Relaxed structures: SiO2

Films of SiO2 with (10-10) faces were cut to different thicknesses. Each has the bulk's composition, and bare surfaces. The in-plane lattice was held at the bulk's, and all atoms relaxed.

The (10-10) surface of SiO2 (R32), 4.6 Å film, relaxed in PBE (VASP):
18
Lattice="8.045 0 0 0 7.9008 0 0 0 17.3132" pbc="T T F"
O 1.34 2.654 7.49
O 1.945 5.339 7.532
O 1.719 0.06 7.621
O 7.123 1.12 7.613
O 4.273 6.704 7.631
Si 0.897 4.167 7.887
Si 0.698 1.247 8.058
Si 2.657 6.709 8.081
O 7.504 4.478 8.328
O 3.481 3.423 8.985
Si 6.68 1.191 9.232
Si 4.72 6.654 9.255
Si 4.92 3.733 9.427
O 0.251 1.196 9.682
O 3.101 6.781 9.7
O 5.742 7.841 9.692
O 5.967 2.562 9.782
O 5.363 5.247 9.823

The (10-10) surface of SiO2 (R32), 9.3 Å film, relaxed in PBE (VASP):
36
Lattice="8.045 0 0 0 7.9008 0 0 0 21.958" pbc="T T F"
O 0.019 4.185 5.692
Si 0.99 4.131 6.865
O 1.633 0.138 7.645
O 1.73 5.387 7.56
O 4.125 6.704 7.587
O 1.443 2.81 7.693
Si 2.514 6.727 8.036
Si 0.988 1.422 8.424
O 7.396 1.341 8.481
Si 4.56 6.618 9.208
Si 6.352 1.314 9.748
O 5.319 2.575 9.687
O 5.227 5.212 9.689
O 2.945 6.703 9.659
O 5.498 7.836 9.701
O 1.551 1.425 9.96
Si 4.831 3.874 10.54
O 3.216 3.857 10.83
O 7.238 1.41 11.128
Si 0.809 1.393 11.419
O 5.574 3.843 11.998
Si 2.329 3.953 12.21
O 1.205 0.055 12.269
O 1.297 2.693 12.271
O 1.475 5.332 12.257
O 6.967 6.465 12.3
Si 0.538 6.55 12.75
Si 5.01 3.845 13.534
O 3.374 3.926 13.477
Si 6.536 6.441 13.922
O 5.466 2.457 14.265
O 5.655 5.129 14.313
O 0.103 6.464 14.371
O 5.753 7.781 14.398
Si 5.013 1.136 15.093
O 4.041 1.082 16.266
